Relaxed structures: ScMoN2

In ScMoN2, every Sc atom was replaced by Y, In or Lu. Each began in the structure of ScMoN2, and the atoms and the lattice relaxed within its symmetry.

ScMoN2 (R-3m), unstable to distortion according to a learned potential, relaxed in PBEsol (VASP):
{"group": "R-3m", "cell": {"a": 3.054, "c": 15.251}, "sites": [["Mo", "3b", 0, 0, 0.5], ["N", "6c", 0, 0, 0.2492], ["Sc", "3a", 0, 0, 0]]}

ScMoN2 (R-3m), unstable to distortion according to a learned potential, relaxed in SCAN+rVV10 (VASP):
{"group": "R-3m", "cell": {"a": 3.065, "c": 15.377}, "sites": [["Mo", "3b", 0, 0, 0.5], ["N", "6c", 0, 0, 0.2499], ["Sc", "3a", 0, 0, 0]]}

YMoN2 (R-3m), unstable to distortion according to a learned potential, relaxed in PBEsol (VASP):
{"group": "R-3m", "cell": {"a": 3.192, "c": 15.67}, "sites": [["Mo", "3b", 0, 0, 0.5], ["N", "6c", 0, 0, 0.2418], ["Y", "3a", 0, 0, 0]]}

YMoN2 (R-3m), unstable to distortion according to a learned potential, relaxed in SCAN+rVV10 (VASP):
{"group": "R-3m", "cell": {"a": 3.214, "c": 15.738}, "sites": [["Mo", "3b", 0, 0, 0.5], ["N", "6c", 0, 0, 0.2423], ["Y", "3a", 0, 0, 0]]}

InMoN2 (R-3m), unstable to distortion according to a learned potential, relaxed in SCAN+rVV10 (VASP):
{"group": "R-3m", "cell": {"a": 2.975, "c": 20.335}, "sites": [["In", "3a", 0, 0, 0], ["Mo", "3b", 0, 0, 0.5], ["N", "6c", 0, 0, 0.223]]}

LuMoN2 (R-3m), unstable to distortion according to a learned potential, relaxed in PBEsol (VASP):
{"group": "R-3m", "cell": {"a": 3.147, "c": 15.528}, "sites": [["Lu", "3a", 0, 0, 0], ["Mo", "3b", 0, 0, 0.5], ["N", "6c", 0, 0, 0.2448]]}

LuMoN2 (R-3m), unstable to distortion according to a learned potential, relaxed in SCAN+rVV10 (VASP):
{"group": "R-3m", "cell": {"a": 3.158, "c": 15.603}, "sites": [["Lu", "3a", 0, 0, 0], ["Mo", "3b", 0, 0, 0.5], ["N", "6c", 0, 0, 0.2453]]}

LuMoN2 (R-3m), held on the lattice of ScMoN2, relaxed in r2SCAN (VASP):
{"group": "R-3m", "cell": {"a": 3.076, "c": 15.401}, "sites": [["Lu", "3a", 0, 0, 0], ["Mo", "3b", 0, 0, 0.5], ["N", "6c", 0, 0, 0.2455]]}

LuMoN2 (R-3m), held on the lattice of ScMoN2, relaxed in PBEsol (VASP):
{"group": "R-3m", "cell": {"a": 3.054, "c": 15.251}, "sites": [["Lu", "3a", 0, 0, 0], ["Mo", "3b", 0, 0, 0.5], ["N", "6c", 0, 0, 0.2451]]}

LuMoN2 (R-3m), held on the lattice of ScMoN2, relaxed in SCAN+rVV10 (VASP):
{"group": "R-3m", "cell": {"a": 3.065, "c": 15.378}, "sites": [["Lu", "3a", 0, 0, 0], ["Mo", "3b", 0, 0, 0.5], ["N", "6c", 0, 0, 0.2457]]}
